Relaxed structures from a DFT study of ZnO (P63mc) with Se on 1.39% of the O sites (5.9×10²⁰ cm⁻³); periodic array of neutral dopants, at the undoped r2SCAN lattice

They can include metastable forms, forms that only their symmetry keeps from distorting, and reference structures, such as a clean host or a free molecule. Many lattices were held, and may come from another functional.

A doped cell (71 O, 1 Se and 72 Zn atoms), relaxed in r2SCAN on the undoped crystal's lattice:
144
Lattice="-9.7064 -5.604 0 -9.7064 5.604 0 0 0 -15.6349" pbc="T T T"
Zn -12.973 -3.71 -15.59
Zn -9.676 -3.71 -15.59
Zn -17.757 -0.92 -15.59
Zn -14.56 -0.934 -15.616
Zn -8.089 -0.934 -15.616
Zn -4.891 -0.92 -15.59
Zn -12.949 1.828 -15.59
Zn -9.7 1.828 -15.59
O -6.47 -3.736 -13.661
O -11.324 -0.935 -13.661
O -1.618 -0.934 -13.69
O -6.472 1.868 -13.661
O -12.952 -3.726 -13.623
O -9.696 -3.726 -13.623
O -17.781 -0.93 -13.623
O -14.56 -0.934 -13.647
O -8.089 -0.934 -13.647
O -4.867 -0.93 -13.623
O -12.946 1.854 -13.623
O -9.702 1.854 -13.623
Zn -8.079 -4.665 -13.016
Zn -12.938 -1.854 -13.015
Zn -9.71 -1.854 -13.015
Zn -6.481 -1.878 -13.015
Zn -3.228 -1.864 -13.049
Zn -14.574 0.93 -13.015
Zn -11.324 0.923 -13.016
Zn -8.075 0.93 -13.015
Zn -4.863 0.939 -13.016
Zn -1.618 0.926 -13.049
Zn -9.714 3.74 -13.049
Zn -6.46 3.726 -13.015
O -11.324 -4.668 -11.063
O -8.081 -4.666 -11.051
O -3.237 -1.869 -11.063
O -11.324 0.925 -11.051
O -4.861 0.938 -11.051
O -9.705 3.735 -11.063
O -12.939 -1.853 -11.046
O -9.709 -1.853 -11.046
O -6.483 -1.878 -11.046
O -14.574 0.929 -11.046
O -8.074 0.929 -11.046
O -6.459 3.726 -11.046
Zn -12.948 -3.727 -10.454
Zn -9.7 -3.727 -10.454
Zn -17.784 -0.933 -10.454
Zn -4.864 -0.933 -10.454
Zn -12.946 1.858 -10.454
Zn -9.702 1.858 -10.454
Zn -6.473 -3.737 -10.403
Zn -14.56 -0.934 -10.409
Zn -11.324 -0.932 -10.403
Zn -8.089 -0.934 -10.409
Zn -1.618 -0.934 -10.448
Zn -6.469 1.867 -10.403
O -12.967 -3.72 -8.482
O -9.682 -3.72 -8.482
O -17.769 -0.92 -8.482
O -4.879 -0.92 -8.482
O -1.618 -0.934 -8.459
O -12.943 1.839 -8.482
O -9.705 1.839 -8.482
O -6.471 -3.736 -8.433
O -14.56 -0.934 -8.438
O -11.324 -0.934 -8.433
O -8.089 -0.934 -8.438
O -6.471 1.868 -8.433
Zn -11.324 -4.625 -7.928
Zn -3.274 -1.89 -7.928
Zn -9.668 3.714 -7.928
Zn -8.093 -4.672 -7.814
Zn -16.176 -1.868 -7.814
Zn -12.943 -1.867 -7.814
Zn -9.705 -1.867 -7.814
Zn -6.472 -1.868 -7.814
Zn -14.56 0.933 -7.814
Zn -11.324 0.939 -7.814
Zn -8.088 0.933 -7.814
Zn -4.849 0.932 -7.814
O -11.324 -4.607 -5.962
O -3.29 -1.9 -5.962
O -9.652 3.704 -5.962
O -8.111 -4.683 -5.835
O -12.935 -1.859 -5.842
O -9.713 -1.859 -5.842
O -6.475 -1.878 -5.842
O -14.57 0.936 -5.842
O -8.078 0.936 -5.842
O -4.831 0.921 -5.835
O -11.324 0.96 -5.835
O -6.467 3.726 -5.842
Zn -1.618 -0.934 -5.61
Zn -12.921 -3.734 -5.213
Zn -9.727 -3.734 -5.213
Zn -6.488 -3.746 -5.217
Zn -4.845 -0.953 -5.213
Zn -14.56 -0.934 -5.232
Zn -11.324 -0.914 -5.217
Zn -8.089 -0.934 -5.232
Zn -12.954 1.884 -5.213
Zn -9.694 1.884 -5.213
Zn -6.453 1.858 -5.217
Zn -8.097 4.651 -5.213
O -14.56 -0.934 -3.258
O -8.089 -0.934 -3.258
Se -1.618 -0.934 -3.264
O -6.507 -3.757 -3.235
O -12.978 -3.637 -3.234
O -9.67 -3.637 -3.234
O -17.692 -0.952 -3.234
O -4.957 -0.952 -3.234
O -11.324 -0.892 -3.235
O -13.009 1.787 -3.234
O -9.639 1.787 -3.234
O -6.435 1.847 -3.235
Zn -8.131 -4.695 -2.611
Zn -16.104 -1.908 -2.598
Zn -6.544 -1.908 -2.598
Zn -12.944 -1.785 -2.598
Zn -9.704 -1.785 -2.598
Zn -14.631 0.89 -2.598
Zn -8.018 0.89 -2.598
Zn -4.811 0.909 -2.611
Zn -11.324 0.983 -2.611
Zn -11.324 -4.348 -2.476
Zn -3.514 -2.029 -2.476
Zn -9.428 3.575 -2.476
O -8.097 -4.675 -0.625
O -16.165 -1.874 -0.62
O -12.943 -1.854 -0.62
O -9.705 -1.854 -0.62
O -6.484 -1.874 -0.62
O -14.571 0.926 -0.62
O -11.324 0.943 -0.625
O -8.077 0.926 -0.62
O -4.845 0.929 -0.625
O -11.324 -4.607 -0.529
O -3.29 -1.899 -0.529
O -9.652 3.705 -0.529
Zn -1.618 -0.934 -0.062
Zn -6.478 -3.74 0.001
Zn -11.324 -0.926 0.001
Zn -6.464 1.864 0.001
